Relaxed structures: Nb5WMo4

Films of Nb5WMo4 with (101) faces were cut to different thicknesses. Each has the bulk's composition, and bare surfaces. Indices refer to the conventional cell of the ordered crystal (P4/mmm). On the cubic axes of the simpler crystal in which Mo and W aren't told apart, (101) is of the type {510}. The in-plane lattice was held at the bulk's, and all atoms relaxed.

Nb5WMo4 (P4/mmm), relaxed in r2SCAN:
{"group": "P4/mmm", "cell": {"a": 3.22, "c": 16.123}, "sites": [["Mo", "2h", 0.5, 0.5, 0.0999], ["Mo", "2h", 0.5, 0.5, 0.2997], ["Nb", "1a", 0, 0, 0], ["Nb", "2g", 0, 0, 0.1996], ["Nb", "2g", 0, 0, 0.3993], ["W", "1d", 0.5, 0.5, 0.5]]}

Nb5WMo4 (P4/mmm), relaxed in r2SCAN+SOC:
{"group": "P4/mmm", "cell": {"a": 3.22, "c": 16.123}, "sites": [["Mo", "2h", 0.5, 0.5, 0.0999], ["Mo", "2h", 0.5, 0.5, 0.2998], ["Nb", "1a", 0, 0, 0], ["Nb", "2g", 0, 0, 0.1996], ["Nb", "2g", 0, 0, 0.3992], ["W", "1d", 0.5, 0.5, 0.5]]}

The (101) surface of Nb5WMo4 (P4/mmm), 6.3 Å film, relaxed in r2SCAN:
20
Lattice="16.4406 0 0 0 3.2198 0 0 0 18.6454" pbc="T T F"
Nb 9.416 0 6.579
Mo 1.282 1.61 6.77
Mo 4.905 1.61 7.21
Nb 12.624 0 7.344
Nb 15.916 0 7.721
W 7.565 1.61 7.651
Nb 2.591 0 8.324
Mo 10.693 1.61 8.32
Nb 5.725 0 9.036
Mo 13.902 1.61 8.977
Nb 8.815 0 9.61
Mo 0.637 1.61 9.669
Nb 11.949 0 10.322
Mo 3.847 1.61 10.325
Nb 15.064 0 10.925
W 6.975 1.61 10.995
Nb 1.916 0 11.301
Mo 9.635 1.61 11.436
Mo 13.257 1.61 11.875
Nb 5.123 0 12.066

The (101) surface of Nb5WMo4 (P4/mmm), 6.3 Å film, relaxed in PBEsol:
20
Lattice="16.2954 0 0 0 3.1977 0 0 0 18.6454" pbc="T T F"
Nb 9.339 0 6.579
Mo 1.263 1.599 6.798
Nb 12.515 0 7.334
Mo 4.802 1.599 7.271
W 7.5 1.599 7.649
Nb 15.762 0 7.733
Nb 2.571 0 8.35
Mo 10.6 1.599 8.311
Mo 13.78 1.599 8.974
Nb 5.679 0 9.062
Nb 8.733 0 9.583
Mo 0.631 1.599 9.672
Nb 11.84 0 10.296
Mo 3.811 1.599 10.335
Nb 14.945 0 10.913
W 6.911 1.599 10.996
Nb 1.896 0 11.311
Mo 9.609 1.599 11.374
Mo 13.148 1.599 11.847
Nb 5.072 0 12.066

The (101) surface of Nb5WMo4 (P4/mmm), 9.4 Å film, relaxed in r2SCAN (doubtful: the cells may differ in a second way, such as a distortion that only some of them made, so their differences needn't come from the stated change):
30
Lattice="16.4406 0 0 0 3.2198 0 0 0 21.7813" pbc="T T F"
Nb 9.315 0 6.621
Mo 1.727 1.61 6.707
Mo 4.147 1.61 7.102
Nb 12.645 0 7.222
Nb 15.965 0 7.736
W 7.567 1.61 7.727
Mo 10.709 1.61 8.287
Nb 2.544 0 8.603
Nb 5.679 0 8.914
Mo 13.946 1.61 8.871
Nb 8.848 0 9.65
Mo 0.605 1.61 9.653
Nb 12.036 0 10.161
Mo 3.836 1.61 10.309
Nb 15.173 0 10.891
W 6.953 1.61 10.891
Mo 10.07 1.61 11.472
Nb 1.87 0 11.621
Nb 5.058 0 12.131
Mo 13.301 1.61 12.128
Nb 8.227 0 12.867
Mo 16.4 1.61 12.91
Nb 11.362 0 13.178
Mo 3.198 1.61 13.494
Nb 14.382 0 14.046
W 6.339 1.61 14.054
Nb 1.261 0 14.559
Mo 9.759 1.61 14.679
Mo 12.179 1.61 15.074
Nb 4.592 0 15.16

The (101) surface of Nb5WMo4 (P4/mmm), 9.4 Å film, relaxed in PBEsol (doubtful: the cells may differ in a second way, such as a distortion that only some of them made, so their differences needn't come from the stated change):
30
Lattice="16.2954 0 0 0 3.1977 0 0 0 21.7813" pbc="T T F"
Nb 9.254 0 6.651
Mo 1.686 1.599 6.743
Mo 4.131 1.599 7.143
Nb 12.55 0 7.238
Nb 15.822 0 7.746
W 7.497 1.599 7.746
Mo 10.621 1.599 8.309
Nb 2.52 0 8.618
Nb 5.63 0 8.935
Mo 13.831 1.599 8.888
Nb 8.773 0 9.65
Mo 0.602 1.599 9.668
Nb 11.933 0 10.161
Mo 3.801 1.599 10.314
Nb 15.039 0 10.891
W 6.892 1.599 10.891
Mo 9.982 1.599 11.467
Nb 1.851 0 11.621
Nb 5.01 0 12.131
Mo 13.181 1.599 12.113
Nb 8.153 0 12.846
Mo 16.248 1.599 12.894
Nb 11.263 0 13.163
Mo 3.163 1.599 13.472
Nb 14.257 0 14.036
W 6.286 1.599 14.035
Nb 1.233 0 14.544
Mo 9.653 1.599 14.639
Mo 12.097 1.599 15.038
Nb 4.53 0 15.13

The (101) surface of Nb5WMo4 (P4/mmm), 12.5 Å film, relaxed in r2SCAN:
40
Lattice="16.4406 0 0 0 3.2198 0 0 0 24.9173" pbc="T T F"
Nb 9.322 0 6.595
Mo 1.178 1.61 6.658
Nb 12.603 0 7.292
Mo 4.576 1.61 7.295
Nb 15.889 0 7.651
W 7.62 1.61 7.718
Nb 2.537 0 8.337
Mo 10.717 1.61 8.35
Mo 13.896 1.61 8.921
Nb 5.726 0 8.966
Mo 0.642 1.61 9.606
Nb 8.89 0 9.666
Mo 3.799 1.61 10.233
Nb 12.02 0 10.283
Nb 15.179 0 10.868
W 6.98 1.61 10.901
Nb 1.884 0 11.515
Mo 10.122 1.61 11.561
Nb 5.048 0 12.108
Mo 13.291 1.61 12.146
Nb 8.224 0 12.809
Mo 16.422 1.61 12.772
Nb 11.389 0 13.402
Mo 3.15 1.61 13.356
Nb 14.534 0 14.049
W 6.292 1.61 14.016
Nb 1.253 0 14.634
Mo 9.474 1.61 14.684
Nb 4.383 0 15.251
Mo 12.631 1.61 15.311
Nb 7.546 0 15.951
Mo 15.817 1.61 15.996
Nb 10.735 0 16.58
Mo 2.555 1.61 16.567
W 5.652 1.61 17.199
Nb 13.825 0 17.266
Nb 0.67 0 17.626
Mo 8.696 1.61 17.622
Nb 3.951 0 18.322
Mo 12.094 1.61 18.259

The (101) surface of Nb5WMo4 (P4/mmm), 12.5 Å film, relaxed in PBEsol:
40
Lattice="16.2954 0 0 0 3.1977 0 0 0 24.9173" pbc="T T F"
Nb 9.251 0 6.641
Mo 1.17 1.599 6.712
Nb 12.494 0 7.316
Mo 4.483 1.599 7.333
Nb 15.728 0 7.688
W 7.547 1.599 7.753
Nb 2.504 0 8.38
Mo 10.623 1.599 8.38
Nb 5.665 0 8.989
Mo 13.775 1.599 8.954
Mo 0.628 1.599 9.631
Nb 8.808 0 9.677
Nb 11.91 0 10.291
Mo 3.758 1.599 10.258
Nb 15.037 0 10.88
W 6.908 1.599 10.909
Nb 1.863 0 11.53
Mo 10.032 1.599 11.563
Nb 5.001 0 12.12
Mo 13.172 1.599 12.152
Nb 8.155 0 12.797
Mo 16.279 1.599 12.765
Nb 11.292 0 13.387
Mo 3.124 1.599 13.354
Nb 14.413 0 14.037
W 6.247 1.599 14.008
Nb 1.245 0 14.626
Mo 9.397 1.599 14.66
Nb 4.347 0 15.24
Mo 12.528 1.599 15.287
Nb 7.491 0 15.929
Mo 15.676 1.599 15.964
Nb 10.651 0 16.538
Mo 2.532 1.599 16.538
Nb 13.723 0 17.229
W 5.608 1.599 17.164
Nb 0.661 0 17.601
Mo 8.672 1.599 17.584
Mo 11.985 1.599 18.205
Nb 3.904 0 18.276

The (101) surface of Nb5WMo4 (P4/mmm), 12.5 Å film, relaxed in r2SCAN+SOC:
40
Lattice="16.4414 0 0 0 3.2201 0 0 0 24.9173" pbc="T T F"
Nb 9.331 0 6.595
Mo 1.183 1.61 6.661
Nb 12.606 0 7.29
Mo 4.584 1.61 7.294
Nb 15.891 0 7.652
W 7.621 1.61 7.72
Nb 2.539 0 8.339
Mo 10.72 1.61 8.348
Mo 13.899 1.61 8.921
Nb 5.725 0 8.968
Mo 0.642 1.61 9.608
Nb 8.891 0 9.664
Mo 3.799 1.61 10.234
Nb 12.021 0 10.281
Nb 15.179 0 10.869
W 6.979 1.61 10.902
Nb 1.883 0 11.516
Mo 10.123 1.61 11.559
Nb 5.047 0 12.111
Mo 13.292 1.61 12.145
Nb 8.226 0 12.807
Mo 16.422 1.61 12.773
Nb 11.39 0 13.401
Mo 3.15 1.61 13.358
Nb 14.535 0 14.049
W 6.294 1.61 14.016
Nb 1.252 0 14.636
Mo 9.474 1.61 14.683
Nb 4.382 0 15.253
Mo 12.631 1.61 15.31
Nb 7.548 0 15.95
Mo 15.816 1.61 15.997
Nb 10.734 0 16.579
Mo 2.553 1.61 16.569
W 5.652 1.61 17.197
Nb 13.823 0 17.265
Nb 0.667 0 17.627
Mo 8.689 1.61 17.623
Nb 3.943 0 18.322
Mo 12.09 1.61 18.256
